Relaxed structures: Cd3STe2

Biaxial strain was applied to Cd3STe2 in the (001) plane. Positive strain is tensile. The atoms and the rest of the lattice relaxed, so that the only stress is the imposed one.

Cd3STe2 (Imm2), relaxed in LDA (VASP):
{"group": "Imm2", "cell": {"a": 4.398, "b": 13.198, "c": 6.168}, "sites": [["Cd", "2a", 0, 0, 0.5335], ["Cd", "4d", 0, 0.3464, 0.4827], ["S", "2b", 0, 0.5, 0.2444], ["Te", "4d", 0, 0.1646, 0.2533]]}

Cd3STe2 (Imm2), relaxed in SOGGA (VASP):
{"group": "Imm2", "cell": {"a": 4.426, "b": 13.285, "c": 6.206}, "sites": [["Cd", "2a", 0, 0, 0.4666], ["Cd", "4d", 0, 0.3468, 0.5173], ["S", "2b", 0, 0.5, 0.7559], ["Te", "4d", 0, 0.1648, 0.7465]]}

Cd3STe2 (Imm2), relaxed in r2SCAN+rVV10 (VASP):
{"group": "Imm2", "cell": {"a": 4.467, "b": 13.407, "c": 6.253}, "sites": [["Cd", "2a", 0, 0, 0.4662], ["Cd", "4d", 0, 0.3466, 0.5174], ["S", "2b", 0, 0.5, 0.7558], ["Te", "4d", 0, 0.1646, 0.7466]]}

Cd3STe2 (Imm2), relaxed in WC (SIESTA):
{"group": "Imm2", "cell": {"a": 4.422, "b": 13.31, "c": 6.188}, "sites": [["Cd", "2a", 0, 0, 0.4661], ["Cd", "4d", 0, 0.3484, 0.5177], ["S", "2b", 0, 0.5, 0.7579], ["Te", "4d", 0, 0.1655, 0.7453]]}

Cd3STe2 (Imm2), -1% biaxial strain in the (001) plane, relaxed in r2SCAN (VASP):
{"group": "Imm2", "cell": {"a": 4.441, "b": 13.33, "c": 6.379}, "sites": [["Cd", "2a", 0, 0, 0.4669], ["Cd", "4d", 0, 0.3463, 0.5172], ["S", "2b", 0, 0.5, 0.7548], ["Te", "4d", 0, 0.1644, 0.747]]}

Cd3STe2 (Imm2), -1% biaxial strain in the (001) plane, relaxed in PBEsol (GPAW):
{"group": "Imm2", "cell": {"a": 4.383, "b": 13.156, "c": 6.301}, "sites": [["Cd", "2a", 0, 0, 0.5328], ["Cd", "4d", 0, 0.3463, 0.483], ["S", "2b", 0, 0.5, 0.245], ["Te", "4d", 0, 0.1645, 0.2531]]}

Cd3STe2 (Imm2), -1% biaxial strain in the (001) plane, relaxed in LDA (VASP):
{"group": "Imm2", "cell": {"a": 4.354, "b": 13.065, "c": 6.257}, "sites": [["Cd", "2a", 0, 0, 0.4667], ["Cd", "4d", 0, 0.3463, 0.5172], ["S", "2b", 0, 0.5, 0.7553], ["Te", "4d", 0, 0.1644, 0.7468]]}

Cd3STe2 (Imm2), -1% biaxial strain in the (001) plane, relaxed in SOGGA (VASP):
{"group": "Imm2", "cell": {"a": 4.381, "b": 13.152, "c": 6.296}, "sites": [["Cd", "2a", 0, 0, 0.4667], ["Cd", "4d", 0, 0.3466, 0.5172], ["S", "2b", 0, 0.5, 0.7555], ["Te", "4d", 0, 0.1646, 0.7466]]}

Cd3STe2 (Imm2), -1% biaxial strain in the (001) plane, relaxed in r2SCAN+rVV10 (VASP):
{"group": "Imm2", "cell": {"a": 4.422, "b": 13.272, "c": 6.345}, "sites": [["Cd", "2a", 0, 0, 0.5336], ["Cd", "4d", 0, 0.3465, 0.4827], ["S", "2b", 0, 0.5, 0.2446], ["Te", "4d", 0, 0.1644, 0.2532]]}

Cd3STe2 (Imm2), -1% biaxial strain in the (001) plane, relaxed in WC (SIESTA):
{"group": "Imm2", "cell": {"a": 4.377, "b": 13.178, "c": 6.285}, "sites": [["Cd", "2a", 0, 0, 0.4664], ["Cd", "4d", 0, 0.3484, 0.5176], ["S", "2b", 0, 0.5, 0.7574], ["Te", "4d", 0, 0.1652, 0.7455]]}

Cd3STe2 (Imm2), -2% biaxial strain in the (001) plane, relaxed in r2SCAN (VASP):
{"group": "Imm2", "cell": {"a": 4.396, "b": 13.195, "c": 6.466}, "sites": [["Cd", "2a", 0, 0, 0.4672], ["Cd", "4d", 0, 0.3462, 0.517], ["S", "2b", 0, 0.5, 0.7546], ["Te", "4d", 0, 0.1643, 0.7471]]}

Cd3STe2 (Imm2), -2% biaxial strain in the (001) plane, relaxed in PBEsol (GPAW):
{"group": "Imm2", "cell": {"a": 4.339, "b": 13.023, "c": 6.387}, "sites": [["Cd", "2a", 0, 0, 0.4673], ["Cd", "4d", 0, 0.3462, 0.5169], ["S", "2b", 0, 0.5, 0.7547], ["Te", "4d", 0, 0.1643, 0.747]]}

Cd3STe2 (Imm2), -2% biaxial strain in the (001) plane, relaxed in LDA (VASP):
{"group": "Imm2", "cell": {"a": 4.31, "b": 12.933, "c": 6.344}, "sites": [["Cd", "2a", 0, 0, 0.4667], ["Cd", "4d", 0, 0.3462, 0.5172], ["S", "2b", 0, 0.5, 0.7549], ["Te", "4d", 0, 0.1642, 0.747]]}

Cd3STe2 (Imm2), -2% biaxial strain in the (001) plane, relaxed in SOGGA (VASP):
{"group": "Imm2", "cell": {"a": 4.337, "b": 13.019, "c": 6.384}, "sites": [["Cd", "2a", 0, 0, 0.5331], ["Cd", "4d", 0, 0.3465, 0.4829], ["S", "2b", 0, 0.5, 0.2447], ["Te", "4d", 0, 0.1644, 0.2532]]}

Cd3STe2 (Imm2), -2% biaxial strain in the (001) plane, relaxed in r2SCAN+rVV10 (VASP):
{"group": "Imm2", "cell": {"a": 4.377, "b": 13.138, "c": 6.435}, "sites": [["Cd", "2a", 0, 0, 0.4667], ["Cd", "4d", 0, 0.3464, 0.5172], ["S", "2b", 0, 0.5, 0.7551], ["Te", "4d", 0, 0.1643, 0.7469]]}

Cd3STe2 (Imm2), -2% biaxial strain in the (001) plane, relaxed in WC (SIESTA):
{"group": "Imm2", "cell": {"a": 4.333, "b": 13.045, "c": 6.377}, "sites": [["Cd", "2a", 0, 0, 0.4666], ["Cd", "4d", 0, 0.3482, 0.5175], ["S", "2b", 0, 0.5, 0.7569], ["Te", "4d", 0, 0.165, 0.7458]]}

Cd3STe2 (Imm2), -3% biaxial strain in the (001) plane, relaxed in r2SCAN (VASP):
{"group": "Imm2", "cell": {"a": 4.351, "b": 13.06, "c": 6.552}, "sites": [["Cd", "2a", 0, 0, 0.4674], ["Cd", "4d", 0, 0.3461, 0.5169], ["S", "2b", 0, 0.5, 0.7544], ["Te", "4d", 0, 0.1641, 0.7472]]}

Cd3STe2 (Imm2), -3% biaxial strain in the (001) plane, relaxed in PBEsol (GPAW):
{"group": "Imm2", "cell": {"a": 4.295, "b": 12.89, "c": 6.471}, "sites": [["Cd", "2a", 0, 0, 0.4675], ["Cd", "4d", 0, 0.3461, 0.5168], ["S", "2b", 0, 0.5, 0.7546], ["Te", "4d", 0, 0.1641, 0.7471]]}

Cd3STe2 (Imm2), -3% biaxial strain in the (001) plane, relaxed in LDA (VASP):
{"group": "Imm2", "cell": {"a": 4.266, "b": 12.801, "c": 6.429}, "sites": [["Cd", "2a", 0, 0, 0.467], ["Cd", "4d", 0, 0.3461, 0.5171], ["S", "2b", 0, 0.5, 0.7548], ["Te", "4d", 0, 0.164, 0.7471]]}

Cd3STe2 (Imm2), -3% biaxial strain in the (001) plane, relaxed in SOGGA (VASP):
{"group": "Imm2", "cell": {"a": 4.293, "b": 12.886, "c": 6.47}, "sites": [["Cd", "2a", 0, 0, 0.467], ["Cd", "4d", 0, 0.3465, 0.517], ["S", "2b", 0, 0.5, 0.755], ["Te", "4d", 0, 0.1642, 0.7469]]}

Cd3STe2 (Imm2), -3% biaxial strain in the (001) plane, relaxed in r2SCAN+rVV10 (VASP):
{"group": "Imm2", "cell": {"a": 4.333, "b": 13.004, "c": 6.523}, "sites": [["Cd", "2a", 0, 0, 0.467], ["Cd", "4d", 0, 0.3463, 0.517], ["S", "2b", 0, 0.5, 0.7549], ["Te", "4d", 0, 0.1641, 0.7471]]}

Cd3STe2 (Imm2), -3% biaxial strain in the (001) plane, relaxed in WC (SIESTA):
{"group": "Imm2", "cell": {"a": 4.289, "b": 12.912, "c": 6.467}, "sites": [["Cd", "2a", 0, 0, 0.4666], ["Cd", "4d", 0, 0.3481, 0.5174], ["S", "2b", 0, 0.5, 0.7564], ["Te", "4d", 0, 0.1648, 0.746]]}

Cd3STe2 (Imm2), -3% biaxial strain in the (001) plane, other dimensions held, relaxed in r2SCAN (VASP):
{"group": "Imm2", "cell": {"a": 4.351, "b": 13.06, "c": 6.291}, "sites": [["Cd", "2a", 0, 0, 0.5343], ["Cd", "4d", 0, 0.3463, 0.4824], ["S", "2b", 0, 0.5, 0.244], ["Te", "4d", 0, 0.1642, 0.2534]]}

Cd3STe2 (Imm2), -3% biaxial strain in the (001) plane, other dimensions held, relaxed in PBEsol (GPAW):
{"group": "Imm2", "cell": {"a": 4.295, "b": 12.89, "c": 6.213}, "sites": [["Cd", "2a", 0, 0, 0.4664], ["Cd", "4d", 0, 0.3466, 0.5172], ["S", "2b", 0, 0.5, 0.7566], ["Te", "4d", 0, 0.1645, 0.7463]]}

Cd3STe2 (Imm2), -3% biaxial strain in the (001) plane, other dimensions held, relaxed in LDA (VASP):
{"group": "Imm2", "cell": {"a": 4.266, "b": 12.801, "c": 6.167}, "sites": [["Cd", "2a", 0, 0, 0.4657], ["Cd", "4d", 0, 0.3466, 0.5175], ["S", "2b", 0, 0.5, 0.7568], ["Te", "4d", 0, 0.1644, 0.7462]]}

Cd3STe2 (Imm2), -3% biaxial strain in the (001) plane, other dimensions held, relaxed in SOGGA (VASP):
{"group": "Imm2", "cell": {"a": 4.293, "b": 12.886, "c": 6.206}, "sites": [["Cd", "2a", 0, 0, 0.5341], ["Cd", "4d", 0, 0.347, 0.4825], ["S", "2b", 0, 0.5, 0.2428], ["Te", "4d", 0, 0.1646, 0.254]]}

Cd3STe2 (Imm2), -3% biaxial strain in the (001) plane, other dimensions held, relaxed in r2SCAN+rVV10 (VASP):
{"group": "Imm2", "cell": {"a": 4.333, "b": 13.004, "c": 6.253}, "sites": [["Cd", "2a", 0, 0, 0.4654], ["Cd", "4d", 0, 0.3467, 0.5176], ["S", "2b", 0, 0.5, 0.7568], ["Te", "4d", 0, 0.1643, 0.7462]]}

Cd3STe2 (Imm2), -3% biaxial strain in the (001) plane, other dimensions held, relaxed in WC (SIESTA):
{"group": "Imm2", "cell": {"a": 4.289, "b": 12.912, "c": 6.188}, "sites": [["Cd", "2a", 0, 0, 0.467], ["Cd", "4d", 0, 0.3491, 0.5171], ["S", "2b", 0, 0.5, 0.7596], ["Te", "4d", 0, 0.1658, 0.7445]]}
